Relaxed structures: BaSrPBr

Films of BaSrPBr with (11-20) faces were cut to different thicknesses. Each has the bulk's composition, and bare surfaces. The in-plane lattice was held at the bulk's, and all atoms relaxed.

BaSrPBr (R3m), relaxed in PBEsol (VASP):
{"group": "R3m", "cell": {"a": 4.514, "c": 22.628}, "sites": [["Ba", "3a", 0, 0, 0.9991], ["Br", "3a", 0, 0, 0.2314], ["P", "3a", 0, 0, 0.7402], ["Sr", "3a", 0, 0, 0.4741]]}

The (11-20) surface of BaSrPBr (R3m), 4.5 Å film, relaxed in HSE06 (VASP):
8
Lattice="8.1233 0.0137 0 -2.5883 7.4879 0 0 0 15.2607" pbc="T T F"
Br 1.819 1.788 6.525
Ba -1.314 4.003 6.552
P 4.404 5.856 6.749
Sr 4.596 0.022 6.932
Sr 3.302 3.766 8.329
P 5.698 2.112 8.512
Ba -0.02 0.259 8.708
Br 0.525 5.531 8.736

The (11-20) surface of BaSrPBr (R3m), 4.5 Å film, relaxed in PBEsol (VASP):
8
Lattice="7.9807 0.0013 0 -2.5541 7.3891 0 0 0 15.2607" pbc="T T F"
Br 1.753 1.786 6.53
Ba -1.257 3.931 6.541
P 4.329 5.761 6.762
Sr 4.496 0.015 6.907
Sr 3.219 3.71 8.353
P 5.606 2.067 8.499
Ba 0.02 0.237 8.72
Br 0.476 5.48 8.73

The (11-20) surface of BaSrPBr (R3m), 4.5 Å film, relaxed in r2SCAN (VASP):
8
Lattice="8.0958 0.0023 0 -2.5901 7.4931 0 0 0 15.2607" pbc="T T F"
Br 1.797 1.803 6.512
Ba -1.291 3.991 6.536
P 4.382 5.847 6.749
Sr 4.569 0.016 6.917
Sr 3.274 3.763 8.343
P 5.677 2.1 8.512
Ba 0.004 0.245 8.724
Br 0.502 5.549 8.748

The (11-20) surface of BaSrPBr (R3m), 6.8 Å film, relaxed in HSE06 (VASP):
12
Lattice="8.1233 0.0137 0 -2.5883 7.4879 0 0 0 17.5214" pbc="T T F"
Ba 6.61 3.989 6.458
Br 2.046 1.783 6.572
P 4.301 5.761 6.576
Sr 4.678 0.099 6.778
Ba 0.081 0.102 8.761
P 5.733 2.091 8.761
Sr 3.279 3.934 8.761
Br 0.398 5.639 8.761
Sr 4.678 0.099 10.743
Br 2.046 1.783 10.95
P 4.301 5.761 10.945
Ba 6.61 3.989 11.063

The (11-20) surface of BaSrPBr (R3m), 6.8 Å film, relaxed in PBEsol (VASP):
12
Lattice="7.9807 0.0013 0 -2.5541 7.3891 0 0 0 17.5214" pbc="T T F"
Ba 6.543 3.893 6.483
Br 1.971 1.805 6.602
P 4.235 5.667 6.6
Sr 4.57 0.086 6.786
Ba 0.098 0.102 8.761
P 5.62 2.048 8.761
Sr 3.194 3.871 8.761
Br 0.372 5.56 8.761
Sr 4.57 0.086 10.735
Br 1.971 1.805 10.92
P 4.235 5.667 10.921
Ba 6.543 3.893 11.039

The (11-20) surface of BaSrPBr (R3m), 6.8 Å film, relaxed in r2SCAN (VASP):
12
Lattice="8.0958 0.0023 0 -2.5901 7.4931 0 0 0 17.5214" pbc="T T F"
Ba 6.618 3.964 6.445
Br 2.009 1.814 6.58
P 4.283 5.748 6.566
Sr 4.649 0.089 6.767
Ba 0.089 0.097 8.761
P 5.704 2.076 8.761
Sr 3.256 3.926 8.761
Br 0.394 5.648 8.761
Sr 4.649 0.089 10.754
Br 2.009 1.814 10.942
P 4.283 5.748 10.956
Ba 6.618 3.964 11.077

The (11-20) surface of BaSrPBr (R3m), 9.0 Å film, relaxed in HSE06 (VASP):
16
Lattice="8.1233 0.0137 0 -2.5883 7.4879 0 0 0 19.7822" pbc="T T F"
Ba 6.694 3.92 6.472
P 4.342 5.753 6.561
Br 1.937 1.888 6.663
Sr 4.637 0.065 6.792
Ba 0.033 0.068 8.673
P 5.691 2.034 8.664
Sr 3.357 3.962 8.662
Br 0.443 5.66 8.656
Sr 4.651 0.218 11.121
Br 1.737 1.916 11.126
Ba -1.261 3.812 11.109
P 4.397 5.778 11.118
Sr 3.343 3.809 12.99
Br 0.643 5.632 13.119
P 5.636 2.009 13.221
Ba 7.988 0.176 13.31

The (11-20) surface of BaSrPBr (R3m), 9.0 Å film, relaxed in PBEsol (VASP):
16
Lattice="7.9807 0.0013 0 -2.5541 7.3891 0 0 0 19.7822" pbc="T T F"
Ba 6.627 3.836 6.517
P 4.268 5.656 6.61
Br 1.863 1.896 6.694
Sr 4.535 0.059 6.799
Ba 0.054 0.065 8.697
P 5.585 1.989 8.678
Sr 3.263 3.891 8.693
Br 0.427 5.595 8.691
Sr 4.54 0.197 11.089
Br 1.704 1.901 11.092
Ba -1.223 3.76 11.085
P 4.308 5.684 11.104
Sr 3.258 3.753 12.984
Br 0.586 5.591 13.088
P 5.545 1.961 13.172
Ba 7.904 0.142 13.265

The (11-20) surface of BaSrPBr (R3m), 9.0 Å film, relaxed in r2SCAN (VASP):
16
Lattice="8.0958 0.0023 0 -2.5901 7.4931 0 0 0 19.7822" pbc="T T F"
Ba 6.703 3.9 6.465
P 4.321 5.739 6.555
Br 1.9 1.911 6.659
Sr 4.608 0.057 6.772
Ba 0.044 0.061 8.676
P 5.663 2.018 8.658
Sr 3.326 3.951 8.668
Br 0.442 5.678 8.685
Sr 4.621 0.205 11.115
Br 1.737 1.931 11.097
Ba -1.251 3.807 11.106
P 4.368 5.765 11.124
Sr 3.313 3.804 13.011
Br 0.605 5.658 13.123
P 5.616 1.992 13.227
Ba 7.998 0.154 13.318
